Relaxed structures: TiNi2Cu

In TiNi2Cu, one Ti atom in 8 was replaced by Mg, Zr or Nb. All runs used one cell of 32 atoms, in which the atoms and the lattice relaxed.

TiNi2Cu (Pmmn), relaxed in HSE06:
{"group": "Pmmn", "origin": 2, "cell": {"a": 4.218, "b": 5.137, "c": 4.375}, "sites": [["Cu", "2b", 0.25, 0.75, 0.8096], ["Ni", "4e", 0.25, 0.0003, 0.3245], ["Ti", "2a", 0.25, 0.25, 0.8284]]}

TiNi2Cu (Pmmn), relaxed in HISS:
{"group": "Pmmn", "origin": 2, "cell": {"a": 4.207, "b": 5.124, "c": 4.345}, "sites": [["Cu", "2b", 0.25, 0.75, 0.8083], ["Ni", "4e", 0.25, 0.0002, 0.3228], ["Ti", "2a", 0.25, 0.25, 0.8261]]}

Mg substituting for Ti in TiNi2Cu (Pmmn), 1 in 8, relaxed in r2SCAN:
{"group": "Imm2", "cell": {"a": 8.362, "b": 10.323, "c": 8.774}, "sites": [["Cu", "4c", 0.2483, 0.5, 0.3468], ["Cu", "4c", 0.2496, 0, 0.3465], ["Cu", "4d", 0, 0.2496, 0.6533], ["Cu", "4d", 0, 0.2505, 0.1524], ["Mg", "2b", 0, 0.5, 0.1647], ["Ni", "4d", 0, 0.1235, 0.9119], ["Ni", "4d", 0, 0.1243, 0.4113], ["Ni", "4d", 0, 0.3751, 0.9092], ["Ni", "4d", 0, 0.3753, 0.4183], ["Ni", "8e", 0.2463, 0.1265, 0.5861], ["Ni", "8e", 0.2491, 0.1254, 0.0882], ["Ti", "2a", 0, 0, 0.1648], ["Ti", "2a", 0, 0, 0.6638], ["Ti", "2b", 0, 0.5, 0.6646], ["Ti", "8e", 0.25, 0.2502, 0.3363]]}

Mg substituting for Ti in TiNi2Cu (Pmmn), 1 in 8, relaxed in PBEsol:
{"group": "Imm2", "cell": {"a": 8.329, "b": 10.268, "c": 8.754}, "sites": [["Cu", "4c", 0.2486, 0.5, 0.3462], ["Cu", "4c", 0.2497, 0, 0.3457], ["Cu", "4d", 0, 0.2496, 0.6542], ["Cu", "4d", 0, 0.2503, 0.1533], ["Mg", "2b", 0, 0.5, 0.1649], ["Ni", "4d", 0, 0.1236, 0.9122], ["Ni", "4d", 0, 0.1244, 0.4116], ["Ni", "4d", 0, 0.3748, 0.9095], ["Ni", "4d", 0, 0.3752, 0.4188], ["Ni", "8e", 0.2461, 0.1265, 0.5857], ["Ni", "8e", 0.2492, 0.1254, 0.0879], ["Ti", "2a", 0, 0, 0.1653], ["Ti", "2a", 0, 0, 0.6645], ["Ti", "2b", 0, 0.5, 0.6652], ["Ti", "8e", 0.2499, 0.2502, 0.3356]]}

Mg substituting for Ti in TiNi2Cu (Pmmn), 1 in 8, relaxed in HSE06:
{"group": "Imm2", "cell": {"a": 8.412, "b": 10.358, "c": 8.749}, "sites": [["Cu", "4c", 0.2477, 0.5, 0.3465], ["Cu", "4c", 0.2497, 0, 0.347], ["Cu", "4d", 0, 0.2494, 0.6534], ["Cu", "4d", 0, 0.2509, 0.1524], ["Mg", "2b", 0, 0.5, 0.1611], ["Ni", "4d", 0, 0.1234, 0.9099], ["Ni", "4d", 0, 0.1247, 0.4093], ["Ni", "4d", 0, 0.3742, 0.9063], ["Ni", "4d", 0, 0.3744, 0.4167], ["Ni", "8e", 0.2453, 0.1263, 0.5883], ["Ni", "8e", 0.249, 0.1249, 0.0903], ["Ti", "2a", 0, 0, 0.1637], ["Ti", "2a", 0, 0, 0.6607], ["Ti", "2b", 0, 0.5, 0.6613], ["Ti", "8e", 0.2496, 0.2501, 0.8389]]}

Mg substituting for Ti in TiNi2Cu (Pmmn), 1 in 8, relaxed in HISS:
{"group": "Imm2", "cell": {"a": 8.388, "b": 10.351, "c": 8.681}, "sites": [["Cu", "4c", 0.2477, 0.5, 0.3475], ["Cu", "4c", 0.2496, 0, 0.3481], ["Cu", "4d", 0, 0.2493, 0.6525], ["Cu", "4d", 0, 0.251, 0.1514], ["Mg", "2b", 0, 0.5, 0.1591], ["Ni", "4d", 0, 0.1235, 0.9084], ["Ni", "4d", 0, 0.1248, 0.4077], ["Ni", "4d", 0, 0.3741, 0.4149], ["Ni", "4d", 0, 0.3742, 0.9045], ["Ni", "8e", 0.2452, 0.1262, 0.59], ["Ni", "8e", 0.2491, 0.1247, 0.0919], ["Ti", "2a", 0, 0, 0.1616], ["Ti", "2a", 0, 0, 0.6582], ["Ti", "2b", 0, 0.5, 0.6587], ["Ti", "8e", 0.2496, 0.2502, 0.8413]]}

Zr substituting for Ti in TiNi2Cu (Pmmn), 1 in 8, relaxed in r2SCAN:
{"group": "Imm2", "cell": {"a": 8.427, "b": 10.32, "c": 8.82}, "sites": [["Cu", "4c", 0.2462, 0, 0.8499], ["Cu", "4c", 0.2488, 0.5, 0.8463], ["Cu", "4d", 0, 0.2461, 0.153], ["Cu", "4d", 0, 0.2496, 0.6562], ["Ni", "4d", 0, 0.1237, 0.4124], ["Ni", "4d", 0, 0.1243, 0.9134], ["Ni", "4d", 0, 0.3717, 0.9086], ["Ni", "4d", 0, 0.3732, 0.4191], ["Ni", "8e", 0.2443, 0.1288, 0.5838], ["Ni", "8e", 0.2496, 0.3748, 0.5879], ["Ti", "2a", 0, 0, 0.166], ["Ti", "2a", 0, 0, 0.6654], ["Ti", "2b", 0, 0.5, 0.6659], ["Ti", "8e", 0.2488, 0.2506, 0.3335], ["Zr", "2b", 0, 0.5, 0.1644]]}

Zr substituting for Ti in TiNi2Cu (Pmmn), 1 in 8, relaxed in PBEsol:
{"group": "Imm2", "cell": {"a": 8.389, "b": 10.267, "c": 8.794}, "sites": [["Cu", "4c", 0.2463, 0, 0.849], ["Cu", "4c", 0.2489, 0.5, 0.8455], ["Cu", "4d", 0, 0.2461, 0.1538], ["Cu", "4d", 0, 0.2497, 0.6568], ["Ni", "4d", 0, 0.1238, 0.4126], ["Ni", "4d", 0, 0.1244, 0.9135], ["Ni", "4d", 0, 0.3719, 0.909], ["Ni", "4d", 0, 0.3733, 0.4189], ["Ni", "8e", 0.2446, 0.1286, 0.5837], ["Ni", "8e", 0.2496, 0.3749, 0.5877], ["Ti", "2a", 0, 0, 0.1664], ["Ti", "2a", 0, 0, 0.6658], ["Ti", "2b", 0, 0.5, 0.6663], ["Ti", "8e", 0.2488, 0.2506, 0.3332], ["Zr", "2b", 0, 0.5, 0.1647]]}

Zr substituting for Ti in TiNi2Cu (Pmmn), 1 in 8, relaxed in HSE06:
{"group": "Imm2", "cell": {"a": 8.48, "b": 10.328, "c": 8.798}, "sites": [["Cu", "4c", 0.2464, 0, 0.8491], ["Cu", "4c", 0.2487, 0.5, 0.8459], ["Cu", "4d", 0, 0.2463, 0.1532], ["Cu", "4d", 0, 0.2496, 0.6563], ["Ni", "4d", 0, 0.124, 0.4109], ["Ni", "4d", 0, 0.1247, 0.912], ["Ni", "4d", 0, 0.3716, 0.9073], ["Ni", "4d", 0, 0.3726, 0.4176], ["Ni", "8e", 0.2443, 0.128, 0.5856], ["Ni", "8e", 0.2496, 0.3751, 0.5892], ["Ti", "2a", 0, 0, 0.1646], ["Ti", "2a", 0, 0, 0.6641], ["Ti", "2b", 0, 0.5, 0.6638], ["Ti", "8e", 0.2486, 0.2505, 0.3352], ["Zr", "2b", 0, 0.5, 0.1631]]}

Zr substituting for Ti in TiNi2Cu (Pmmn), 1 in 8, relaxed in HISS:
{"group": "Imm2", "cell": {"a": 8.46, "b": 10.303, "c": 8.74}, "sites": [["Cu", "4c", 0.2464, 0, 0.8498], ["Cu", "4c", 0.2486, 0.5, 0.8465], ["Cu", "4d", 0, 0.2465, 0.1525], ["Cu", "4d", 0, 0.2495, 0.6556], ["Ni", "4d", 0, 0.124, 0.4098], ["Ni", "4d", 0, 0.1248, 0.9112], ["Ni", "4d", 0, 0.3715, 0.9061], ["Ni", "4d", 0, 0.3724, 0.417], ["Ni", "8e", 0.2441, 0.1279, 0.5866], ["Ni", "8e", 0.2495, 0.3752, 0.5901], ["Ti", "2a", 0, 0, 0.1633], ["Ti", "2a", 0, 0, 0.6629], ["Ti", "2b", 0, 0.5, 0.6624], ["Ti", "8e", 0.2485, 0.2505, 0.3364], ["Zr", "2b", 0, 0.5, 0.162]]}

Nb substituting for Ti in TiNi2Cu (Pmmn), 1 in 8, relaxed in r2SCAN:
{"group": "Imm2", "cell": {"a": 8.416, "b": 10.266, "c": 8.793}, "sites": [["Cu", "4c", 0.2478, 0, 0.8466], ["Cu", "4c", 0.25, 0, 0.3447], ["Cu", "4d", 0, 0.2481, 0.1544], ["Cu", "4d", 0, 0.25, 0.6559], ["Nb", "2b", 0, 0.5, 0.1664], ["Ni", "4d", 0, 0.1244, 0.4141], ["Ni", "4d", 0, 0.1247, 0.9138], ["Ni", "4d", 0, 0.3743, 0.9129], ["Ni", "4d", 0, 0.3747, 0.4154], ["Ni", "8e", 0.249, 0.1264, 0.5851], ["Ni", "8e", 0.2499, 0.3745, 0.5866], ["Ti", "2a", 0, 0, 0.1662], ["Ti", "2a", 0, 0, 0.6662], ["Ti", "2b", 0, 0.5, 0.6664], ["Ti", "8e", 0.2498, 0.2502, 0.3332]]}

Nb substituting for Ti in TiNi2Cu (Pmmn), 1 in 8, relaxed in PBEsol:
{"group": "Imm2", "cell": {"a": 8.378, "b": 10.217, "c": 8.767}, "sites": [["Cu", "4c", 0.2479, 0, 0.8458], ["Cu", "4c", 0.25, 0, 0.344], ["Cu", "4d", 0, 0.2482, 0.1551], ["Cu", "4d", 0, 0.25, 0.6566], ["Nb", "2b", 0, 0.5, 0.1666], ["Ni", "4d", 0, 0.1244, 0.4141], ["Ni", "4d", 0, 0.1247, 0.9139], ["Ni", "4d", 0, 0.3743, 0.9129], ["Ni", "4d", 0, 0.3746, 0.4155], ["Ni", "8e", 0.2489, 0.1263, 0.585], ["Ni", "8e", 0.2499, 0.3746, 0.5865], ["Ti", "2a", 0, 0, 0.1665], ["Ti", "2a", 0, 0, 0.6664], ["Ti", "2b", 0, 0.5, 0.6666], ["Ti", "8e", 0.2498, 0.2502, 0.333]]}

Nb substituting for Ti in TiNi2Cu (Pmmn), 1 in 8, relaxed in HSE06:
{"group": "Imm2", "cell": {"a": 8.467, "b": 10.267, "c": 8.771}, "sites": [["Cu", "4c", 0.248, 0, 0.8461], ["Cu", "4c", 0.25, 0.5, 0.8445], ["Cu", "4d", 0, 0.2484, 0.1547], ["Cu", "4d", 0, 0.25, 0.6559], ["Nb", "2b", 0, 0.5, 0.165], ["Ni", "4d", 0, 0.1247, 0.4127], ["Ni", "4d", 0, 0.125, 0.9125], ["Ni", "4d", 0, 0.3741, 0.9117], ["Ni", "4d", 0, 0.3744, 0.4141], ["Ni", "8e", 0.2494, 0.1259, 0.5866], ["Ni", "8e", 0.2499, 0.1253, 0.088], ["Ti", "2a", 0, 0, 0.1647], ["Ti", "2a", 0, 0, 0.6648], ["Ti", "2b", 0, 0.5, 0.6648], ["Ti", "8e", 0.2498, 0.2501, 0.3346]]}

Nb substituting for Ti in TiNi2Cu (Pmmn), 1 in 8, relaxed in HISS:
{"group": "Imm2", "cell": {"a": 8.445, "b": 10.239, "c": 8.714}, "sites": [["Cu", "4c", 0.2481, 0, 0.8468], ["Cu", "4c", 0.2498, 0.5, 0.8452], ["Cu", "4d", 0, 0.2485, 0.154], ["Cu", "4d", 0, 0.25, 0.6552], ["Nb", "2b", 0, 0.5, 0.1638], ["Ni", "4d", 0, 0.1248, 0.4118], ["Ni", "4d", 0, 0.125, 0.9117], ["Ni", "4d", 0, 0.374, 0.9108], ["Ni", "4d", 0, 0.3744, 0.4135], ["Ni", "8e", 0.2493, 0.1259, 0.5873], ["Ni", "8e", 0.2499, 0.1253, 0.0888], ["Ti", "2a", 0, 0, 0.1636], ["Ti", "2a", 0, 0, 0.6638], ["Ti", "2b", 0, 0.5, 0.6636], ["Ti", "8e", 0.2498, 0.2501, 0.3356]]}
